Relaxed structures: HfTaC2

One point defect at a time was put into HfTaC2: C vacancy (next to 4 Hf and 2 Ta); C vacancy (next to 2 Hf and 4 Ta); Hf vacancy. The perfect cell has 32 atoms. Its lattice was held, and the atoms relaxed.

A neutral C vacancy (next to 4 Hf and 2 Ta) in HfTaC2 (P4/mmm), 32-atom cell, relaxed in PBEsol (VASP):
{"group": "I4/mmm", "cell": {"a": 9.04, "c": 9.016}, "sites": [["C", "2a", 0, 0, 0], ["C", "4c", 0, 0.5, 0], ["C", "8h", 0.2486, 0.2486, 0.5], ["C", "16n", 0, 0.2483, 0.2506], ["Hf", "8i", 0, 0.2514, 0], ["Hf", "8j", 0, 0.2551, 0.5], ["Ta", "4d", 0, 0.5, 0.25], ["Ta", "4e", 0, 0, 0.235], ["Ta", "8f", 0.25, 0.25, 0.25]]}

A neutral C vacancy (next to 2 Hf and 4 Ta) in HfTaC2 (P4/mmm), 32-atom cell, relaxed in PBEsol (VASP):
{"group": "I4/mmm", "cell": {"a": 9.04, "c": 9.016}, "sites": [["C", "2b", 0, 0, 0.5], ["C", "4c", 0, 0.5, 0], ["C", "8h", 0.2487, 0.2487, 0], ["C", "16n", 0, 0.2488, 0.2476], ["Hf", "4d", 0, 0.5, 0.25], ["Hf", "4e", 0, 0, 0.2546], ["Hf", "8f", 0.25, 0.25, 0.25], ["Ta", "8i", 0, 0.2645, 0], ["Ta", "8j", 0, 0.2492, 0.5]]}

A neutral Hf vacancy in HfTaC2 (P4/mmm), 32-atom cell, relaxed in PBEsol (VASP):
{"group": "I4/mmm", "cell": {"a": 9.04, "c": 9.016}, "sites": [["C", "4d", 0, 0.5, 0.25], ["C", "4e", 0, 0, 0.251], ["C", "8f", 0.25, 0.25, 0.25], ["C", "8i", 0, 0.255, 0], ["C", "8j", 0, 0.249, 0.5], ["Hf", "2b", 0, 0, 0.5], ["Hf", "4c", 0, 0.5, 0], ["Hf", "8h", 0.247, 0.247, 0], ["Ta", "16n", 0, 0.2462, 0.2465]]}
